Relaxed structures: Mn2IrCo2PtGa2

One point defect at a time was put into Mn2IrCo2PtGa2: Ga-on-Mn antisite; Ir-on-Co antisite (site 2 of 2). The perfect cell has 32 atoms. Its lattice was held, and the atoms relaxed.

Mn2IrCo2PtGa2 (P-4m2), spin-polarized, relaxed in r2SCAN:
{"group": "P-4m2", "cell": {"a": 4.206, "c": 5.931}, "sites": [["Co", "1a", 0, 0, 0], ["Co", "1c", 0.5, 0.5, 0.5], ["Ga", "2g", 0, 0.5, 0.7532], ["Ir", "1b", 0.5, 0.5, 0], ["Mn", "2g", 0, 0.5, 0.2464], ["Pt", "1d", 0, 0, 0.5]]}

Mn2IrCo2PtGa2 (P-4m2), spin-polarized, relaxed in PBEsol:
{"group": "P-4m2", "cell": {"a": 4.168, "c": 5.868}, "sites": [["Co", "1a", 0, 0, 0], ["Co", "1c", 0.5, 0.5, 0.5], ["Ga", "2g", 0, 0.5, 0.7522], ["Ir", "1b", 0.5, 0.5, 0], ["Mn", "2g", 0, 0.5, 0.2457], ["Pt", "1d", 0, 0, 0.5]]}

Mn2IrCo2PtGa2 (P-4m2), spin-polarized, relaxed in r2SCAN+rVV10:
{"group": "P-4m2", "cell": {"a": 4.19, "c": 5.91}, "sites": [["Co", "1a", 0, 0, 0], ["Co", "1c", 0.5, 0.5, 0.5], ["Ga", "2g", 0, 0.5, 0.753], ["Ir", "1b", 0.5, 0.5, 0], ["Mn", "2g", 0, 0.5, 0.2464], ["Pt", "1d", 0, 0, 0.5]]}

A neutral Ga-on-Mn antisite in Mn2IrCo2PtGa2 (P-4m2), 32-atom cell, spin-polarized, relaxed in r2SCAN:
32
Lattice="4.2064 4.2064 5.9312 -4.2064 4.2064 -5.9312 -4.2064 -4.2064 5.9312" pbc="T T T"
Co -6.309 2.103 -2.966
Co -2.104 2.103 -2.966
Ga -4.206 2.103 -1.452
Mn -2.099 4.207 -1.461
Co -4.206 0.001 -0.001
Co 0 0.01 0.011
Ir -2.077 2.103 0.018
Co 0 4.197 0.011
Ir -2.095 6.31 -0.008
Ga -6.284 -0.028 1.461
Ga -2.129 -0.028 1.461
Mn -4.206 2.103 1.468
Ga 0 2.103 1.458
Ga -2.129 4.234 1.461
Mn 0 6.31 1.459
Pt -4.206 0.008 2.97
Pt 0 0.016 2.954
Co -2.075 2.103 2.951
Co 2.075 2.103 2.951
Pt -4.206 4.198 2.97
Pt 0 4.19 2.954
Ga -4.206 -2.103 4.431
Mn -2.107 0.001 4.47
Ga -4.206 2.103 4.467
Ga 0 2.103 4.507
Mn -2.107 4.206 4.47
Mn 2.107 4.206 4.47
Ir -2.13 -2.103 5.949
Co 0 -0.001 5.93
Ir -2.111 2.103 5.923
Ga -2.077 0.028 7.392
Mn 0 2.103 7.395

A neutral Ga-on-Mn antisite in Mn2IrCo2PtGa2 (P-4m2), 32-atom cell, spin-polarized, relaxed in PBEsol:
32
Lattice="4.1681 4.1681 5.8678 -4.1681 4.1681 -5.8678 -4.1681 -4.1681 5.8678" pbc="T T T"
Ga -4.168 2.084 -1.451
Mn -2.084 4.165 -1.441
Co -4.168 0.002 0
Ir -2.072 2.084 0.009
Co -4.168 4.166 0
Co 0 4.174 0.002
Ir -2.074 6.252 -0.009
Co 0 8.331 0.002
Mn -4.168 2.084 1.445
Ga 0 2.084 1.441
Mn 0 6.252 1.446
Ga -6.23 -0.023 1.453
Ga -2.106 -0.023 1.453
Ga -2.106 4.191 1.453
Co -6.252 -2.084 2.933
Co -2.085 -2.084 2.933
Pt -4.168 0.008 2.939
Pt 0 0.009 2.927
Co -2.067 2.084 2.931
Co 2.067 2.084 2.931
Pt -4.168 4.16 2.939
Pt 0 4.159 2.927
Ga -4.168 -2.084 4.383
Mn -2.084 -0.003 4.426
Ga -4.168 2.084 4.409
Ga 0 2.084 4.449
Mn -2.084 4.171 4.426
Mn 2.084 4.171 4.426
Ir -2.096 -2.084 5.876
Ir -2.094 2.084 5.859
Ga -2.062 0.023 7.32
Mn 0 2.084 7.31

A neutral Ga-on-Mn antisite in Mn2IrCo2PtGa2 (P-4m2), 32-atom cell, spin-polarized, relaxed in r2SCAN+rVV10:
32
Lattice="4.1904 4.1904 5.9098 -4.1904 4.1904 -5.9098 -4.1904 -4.1904 5.9098" pbc="T T T"
Co -6.285 2.095 -2.955
Co -2.096 2.095 -2.955
Ga -4.19 2.095 -1.45
Mn -2.092 4.191 -1.456
Co -4.19 0.001 -0.001
Co 0 0.008 0.01
Ir -2.072 2.095 0.016
Co -4.19 4.19 -0.001
Co 0 4.182 0.01
Ir -2.087 6.286 -0.008
Ga -6.261 -0.026 1.457
Ga -2.12 -0.026 1.457
Mn -4.19 2.095 1.462
Ga 0 2.095 1.453
Ga -2.12 4.217 1.457
Mn 0 6.286 1.455
Pt 0 0.015 2.944
Co -2.069 2.095 2.942
Co 2.069 2.095 2.942
Pt 0 4.176 2.944
Pt -4.19 0.008 2.959
Pt -4.19 4.182 2.959
Ga -4.19 -2.095 4.415
Ga -4.19 2.095 4.449
Mn -2.098 0 4.454
Ga 0 2.095 4.488
Mn -2.098 4.19 4.454
Mn 2.098 4.19 4.454
Ir -2.119 -2.095 5.926
Ir -2.103 2.095 5.902
Ga -2.071 0.026 7.367
Mn 0 2.095 7.368

A neutral Ir-on-Co antisite (site 2 of 2) in Mn2IrCo2PtGa2 (P-4m2), 32-atom cell, spin-polarized, relaxed in r2SCAN:
{"group": "I-4m2", "cell": {"a": 8.413, "c": 11.862}, "sites": [["Co", "2d", 0, 0.5, 0.75], ["Co", "4e", 0, 0, 0.25], ["Co", "8g", 0.2497, 0.2497, 0], ["Ga", "8i", 0, 0.2461, 0.3783], ["Ga", "8i", 0, 0.2504, 0.8771], ["Ir", "2a", 0, 0, 0], ["Ir", "2b", 0, 0, 0.5], ["Ir", "2c", 0, 0.5, 0.25], ["Ir", "4f", 0, 0.5, 0.0008], ["Mn", "8i", 0, 0.2454, 0.1218], ["Mn", "8i", 0, 0.2504, 0.6228], ["Pt", "8h", 0.2493, 0.2507, 0.75]]}

A neutral Ir-on-Co antisite (site 2 of 2) in Mn2IrCo2PtGa2 (P-4m2), 32-atom cell, spin-polarized, relaxed in PBEsol:
{"group": "I-4m2", "cell": {"a": 8.336, "c": 11.736}, "sites": [["Co", "2d", 0, 0.5, 0.75], ["Co", "4e", 0, 0, 0.2497], ["Co", "8g", 0.2494, 0.2494, 0], ["Ga", "8i", 0, 0.2452, 0.3783], ["Ga", "8i", 0, 0.2514, 0.8761], ["Ir", "2a", 0, 0, 0], ["Ir", "2b", 0, 0, 0.5], ["Ir", "2c", 0, 0.5, 0.25], ["Ir", "4f", 0, 0.5, 0.0011], ["Mn", "8i", 0, 0.2451, 0.1213], ["Mn", "8i", 0, 0.251, 0.6228], ["Pt", "8h", 0.2498, 0.2502, 0.75]]}

A neutral Ir-on-Co antisite (site 2 of 2) in Mn2IrCo2PtGa2 (P-4m2), 32-atom cell, spin-polarized, relaxed in r2SCAN+rVV10:
{"group": "I-4m2", "cell": {"a": 8.381, "c": 11.82}, "sites": [["Co", "2d", 0, 0.5, 0.75], ["Co", "4e", 0, 0, 0.25], ["Co", "8g", 0.2497, 0.2497, 0], ["Ga", "8i", 0, 0.2459, 0.3783], ["Ga", "8i", 0, 0.2506, 0.8769], ["Ir", "2a", 0, 0, 0], ["Ir", "2b", 0, 0, 0.5], ["Ir", "2c", 0, 0.5, 0.25], ["Ir", "4f", 0, 0.5, 0.0009], ["Mn", "8i", 0, 0.2453, 0.1217], ["Mn", "8i", 0, 0.2505, 0.6229], ["Pt", "8h", 0.2495, 0.2505, 0.75]]}
